Relaxed structures: Au12Cu3Zn

One point defect at a time was put into Au12Cu3Zn: Cu vacancy (site 2 of 2); Au vacancy (site 4 of 5); Cu-on-Au antisite (site 5 of 5). The perfect cell has 32 atoms. Its lattice was held, and the atoms relaxed.

Au12Cu3Zn (P4/mmm), relaxed in PBEsol:
{"group": "P4/mmm", "cell": {"a": 3.971, "c": 16.077}, "sites": [["Au", "1c", 0.5, 0.5, 0], ["Au", "1d", 0.5, 0.5, 0.5], ["Au", "2h", 0.5, 0.5, 0.2484], ["Au", "4i", 0, 0.5, 0.1241], ["Au", "4i", 0, 0.5, 0.3728], ["Cu", "1a", 0, 0, 0], ["Cu", "2g", 0, 0, 0.2472], ["Zn", "1b", 0, 0, 0.5]]}

A neutral Cu vacancy (site 2 of 2) in Au12Cu3Zn (P4/mmm), 32-atom cell, relaxed in r2SCAN:
{"group": "I4mm", "cell": {"a": 5.671, "c": 32.368}, "sites": [["Au", "4b", 0, 0.5, 0.0005], ["Au", "4b", 0, 0.5, 0.1242], ["Au", "4b", 0, 0.5, 0.2496], ["Au", "4b", 0, 0.5, 0.3757], ["Au", "8c", 0.2493, 0.2493, 0.0626], ["Au", "8c", 0.2497, 0.2497, 0.3133], ["Au", "8c", 0.2497, 0.2497, 0.1859], ["Au", "8c", 0.2498, 0.2498, 0.9382], ["Cu", "2a", 0, 0, 0.0011], ["Cu", "2a", 0, 0, 0.3765], ["Cu", "2a", 0, 0, 0.4994], ["Cu", "2a", 0, 0, 0.6235], ["Cu", "2a", 0, 0, 0.8764], ["Zn", "2a", 0, 0, 0.2485], ["Zn", "2a", 0, 0, 0.7507]]}

A neutral Cu vacancy (site 2 of 2) in Au12Cu3Zn (P4/mmm), 32-atom cell, relaxed in PBEsol:
{"group": "I4mm", "cell": {"a": 5.616, "c": 32.155}, "sites": [["Au", "4b", 0, 0.5, 0.0005], ["Au", "4b", 0, 0.5, 0.1242], ["Au", "4b", 0, 0.5, 0.2495], ["Au", "4b", 0, 0.5, 0.3757], ["Au", "8c", 0.2492, 0.2492, 0.0627], ["Au", "8c", 0.2496, 0.2496, 0.1858], ["Au", "8c", 0.2498, 0.2498, 0.3133], ["Au", "8c", 0.2498, 0.2498, 0.9382], ["Cu", "2a", 0, 0, 0.0012], ["Cu", "2a", 0, 0, 0.3765], ["Cu", "2a", 0, 0, 0.4997], ["Cu", "2a", 0, 0, 0.6235], ["Cu", "2a", 0, 0, 0.8764], ["Zn", "2a", 0, 0, 0.2486], ["Zn", "2a", 0, 0, 0.7503]]}

A neutral Au vacancy (site 4 of 5) in Au12Cu3Zn (P4/mmm), 32-atom cell, relaxed in r2SCAN:
31
Lattice="-4.0103 4.0103 0 -4.0103 -4.0103 0 4.0103 0 16.1839" pbc="T T T"
Cu -4.01 0.023 0.023
Cu -4.01 3.988 0.023
Au -5.925 -2.005 0.087
Au -2.096 -2.005 0.087
Au -6.015 0 2.008
Au -2.005 0 2.008
Au -4.01 2.005 2.007
Au -2.094 -2.005 3.932
Au -1.916 2.005 3.932
Cu -4.01 0.023 3.977
Cu 0 -0.023 3.977
Au -4.01 -2.005 5.994
Au -6.015 0 5.96
Au -2.005 0 5.96
Au -4.01 2.005 6.05
Au -2.044 -2.005 8.073
Zn -4.01 0.009 8.072
Zn 0 -0.009 8.072
Au -1.966 2.005 8.073
Au 0 -2.005 10.115
Au -2.005 0 10.153
Au 2.005 0 10.153
Au 0 2.005 10.183
Au -1.98 -2.005 12.181
Cu -4.01 -0.001 12.21
Cu 0 0.001 12.21
Au -2.03 2.005 12.181
Au 0 -2.005 14.212
Au -2.005 0 14.239
Au 2.005 0 14.239
Au 0 2.005 14.179

A neutral Au vacancy (site 4 of 5) in Au12Cu3Zn (P4/mmm), 32-atom cell, relaxed in PBEsol:
31
Lattice="-3.9708 3.9708 0 -3.9708 -3.9708 0 3.9708 0 16.0774" pbc="T T T"
Cu -3.971 0.022 0.031
Cu -3.971 3.948 0.031
Au -5.873 -1.985 0.083
Au -2.069 -1.985 0.083
Au -5.956 0 1.995
Au -1.985 0 1.995
Au -3.971 1.985 1.995
Au -2.07 -1.985 3.911
Cu -3.971 0.023 3.944
Cu 0 -0.023 3.944
Au -1.901 1.985 3.911
Au -5.956 0 5.926
Au -1.985 0 5.926
Au -3.971 -1.985 5.959
Au -3.971 1.985 5.988
Au -2.008 -1.985 8.019
Zn -3.971 0.006 8.016
Zn 0 -0.006 8.016
Au -1.963 1.985 8.019
Au 0 -1.985 10.065
Au -1.985 0 10.086
Au 1.985 0 10.086
Au 0 1.985 10.104
Au -1.971 -1.985 12.101
Cu -3.971 -0.001 12.129
Cu 0 0.001 12.129
Au -1.999 1.985 12.101
Au 0 -1.985 14.116
Au -1.985 0 14.142
Au 1.985 0 14.142
Au 0 1.985 14.099

A neutral Cu-on-Au antisite (site 5 of 5) in Au12Cu3Zn (P4/mmm), 32-atom cell, relaxed in r2SCAN:
32
Lattice="-4.0103 4.0103 0 -4.0103 -4.0103 0 4.0103 0 16.1839" pbc="T T T"
Cu -4.01 0.005 0.019
Cu 0 -0.005 0.019
Au -5.975 2.005 0.019
Au -2.045 2.005 0.019
Au -4.01 -2.005 1.974
Au -6.015 0 2.051
Au -2.005 0 2.051
Au -4.01 2.005 2.1
Au -2.108 -2.005 4.08
Cu -4.01 0.005 4.054
Cu 0 -0.005 4.054
Au -1.902 2.005 4.08
Cu -4.01 -2.005 5.975
Au -6.015 0 6.038
Au -2.005 0 6.038
Au -4.01 2.005 6.058
Au -2.227 -2.005 8.024
Zn 0 -0.063 8.038
Zn -4.01 0.063 8.038
Au -1.783 2.005 8.024
Au 0 -2.005 9.997
Au -2.005 0 10.101
Au 2.005 0 10.101
Au 0 2.005 10.265
Au -1.933 -2.005 12.146
Au -2.077 2.005 12.146
Cu -4.01 0.002 12.176
Cu 0 -0.002 12.176
Au 0 2.005 14.141
Au 0 -2.005 14.216
Au -2.005 0 14.178
Au 2.005 0 14.178

A neutral Cu-on-Au antisite (site 5 of 5) in Au12Cu3Zn (P4/mmm), 32-atom cell, relaxed in PBEsol:
32
Lattice="-3.9708 3.9708 0 -3.9708 -3.9708 0 3.9708 0 16.0774" pbc="T T T"
Cu -3.971 0.003 0.019
Cu 0 -0.003 0.019
Au -5.924 1.985 0.018
Au -2.018 1.985 0.018
Au -3.971 -1.985 1.973
Au -5.956 0 2.035
Au -1.985 0 2.035
Au -3.971 1.985 2.073
Cu -3.971 0.005 4.024
Cu 0 -0.005 4.024
Au -2.074 -1.985 4.05
Au -1.897 1.985 4.05
Cu -3.971 -1.985 5.947
Au -5.956 0 5.996
Au -1.985 0 5.996
Au -3.971 1.985 6.011
Au -2.162 -1.985 7.976
Zn 0 -0.051 7.99
Zn -3.971 0.051 7.99
Au -1.809 1.985 7.976
Au 0 -1.985 9.966
Au -1.985 0 10.04
Au 1.985 0 10.04
Au 0 1.985 10.161
Au -1.933 -1.985 12.067
Cu -3.971 0.001 12.091
Cu 0 -0.001 12.091
Au -2.038 1.985 12.067
Au 0 -1.985 14.115
Au -1.985 0 14.084
Au 1.985 0 14.084
Au 0 1.985 14.054
